SnZnSeTe (P3m1)

SnZnSeTe was modelled from CdZnSeTe (P3m1; itself made from CdSe by substitution) by replacing Cd by Sn.

The geometry is from PBEsol (VASP, 450 eV cutoff) under symmetry constraints. Single-point runs followed with mBJ (VASP). Values from the machine-learned potential SevenNet-l3i5 follow a separate relaxation.

Computing times, on virtual CPUs of a shared server
Method | k-points | One run
PBEsol (VASP) | 8×8×4 | 1.9 min on 1 CPU
mBJ (VASP) | 8×8×4 | 6.5 min on 1 CPU
SevenNet-l3i5 | n/a | under 1 s on 1 CPU
One run is the wall time to compute the 4-atom cell from scratch, at fixed geometry with those k-points, plus any analysis of its bands, orbitals and charges, which differs between methods.

The cell's proportions changed by 30% as it relaxed. A machine-learned potential finds that this structure, once disturbed, distorts and gains at least 33 meV per atom. Spin-orbit coupling is left out of the properties listed below, though the crystal holds Te. In PBEsol, the valence edge lies off the points of symmetry and was only roughly located, which at times puts the hole mass 10% or more off.

The crystal is trigonal (P3m1). Its primitive cell in fractional coordinates:
a, b, c = 4.045, 4.045, 8.801 Å; α, β, γ = 90°, 90°, 120°
Zn 0.6667 0.3333 0.9952
Se 0 0 0.9259
Sn 0 0 0.5144
Te 0.6667 0.3333 0.3162

Zn has 3 Se at 2.41 and 1 Te at 2.83 Å; Sn has 3 Te at 2.91 Å.

Property | Method and value
Band gap (eV) | PBEsol gives 0.44, mBJ gives 0.99
Formation energy (eV/atom) | PBEsol gives −0.286, SevenNet-l3i5 gives −0.360
Volume per atom (Å³) | PBEsol gives 31.17, SevenNet-l3i5 gives 32.24
Harmonic-mean electron mass (m_e) | PBEsol gives 0.389, mBJ gives 0.505
Harmonic-mean hole mass (m_e) | PBEsol gives 0.32, mBJ gives 0.43
Highest TO phonon at Γ (cm⁻¹) | PBEsol gives 225, SevenNet-l3i5 gives 192

In PBEsol the gap is indirect; the valence edge is mainly Se p and Te p. RPBE in the program GPAW has no result, as it relaxes the crystal to another structure.

At 0 K, PBEsol finds no imaginary vibration at the zone centre, though local-orbital PBE in the program SIESTA finds it unstable against strain.